Tetragonal Hf4CrN5 from first principles

The starting structure is that of HfN (Fm-3m), with 1/5 of the Hf replaced by Cr in one ordered arrangement.

PBEsol: plane-wave DFT (VASP), gave the structure
MACE-MPA-0: machine-learned potential, relaxed for itself

Computing times, on virtual CPUs of a shared server
Method | k-points | One run
PBEsol (VASP) | 9×9×9 | 3.5 min on 6 CPUs
MS2 (VASP) | 9×9×9 | 13 min on 4 CPUs
MACE-MPA-0 | n/a | under 1 s on 1 CPU
One run is the wall time to compute the 10-atom cell from scratch, at fixed geometry with those k-points, plus any analysis of its bands, orbitals and charges, which differs between methods.

The density of states is a broadened average over interpolated bands, and can be 20% or more from the value at the Fermi level itself. The spins were started parallel, and another order may lie lower.

The crystal is tetragonal (I4/m). Its primitive cell in extended XYZ format, in Å:
10
Lattice="3.4928 -3.4928 -2.2302 -3.4928 3.4928 -2.2302 3.4928 3.4928 2.2302" pbc="T T T"
N 4.905 0.686 0
N 0.686 2.08 0
N 0 0 -2.23
N 2.807 1.413 -2.23
N -1.413 2.807 -2.23
Cr 0 0 0
Hf 2.088 -0.745 -2.23
Hf 1.405 4.238 0
Hf 0.745 2.088 -2.23
Hf 2.748 1.405 0

Property | Method and value
Formation energy (eV/atom) | PBEsol gives −1.671, MACE-MPA-0 gives −1.527
Spin moment per atom (μB) | PBEsol gives 0.19
Volume per atom (Å³) | PBEsol gives 10.88, MACE-MPA-0 gives 11.19
Bulk modulus (GPa) | MACE-MPA-0 gives 233
Density of states at E_F (states/eV per atom) | PBEsol gives 0.37

It has no band gap in PBEsol, and the states at the Fermi level are mainly Cr d and Hf d.

At 0 K, MACE-MPA-0 finds no imaginary vibration in a supercell of 80 atoms.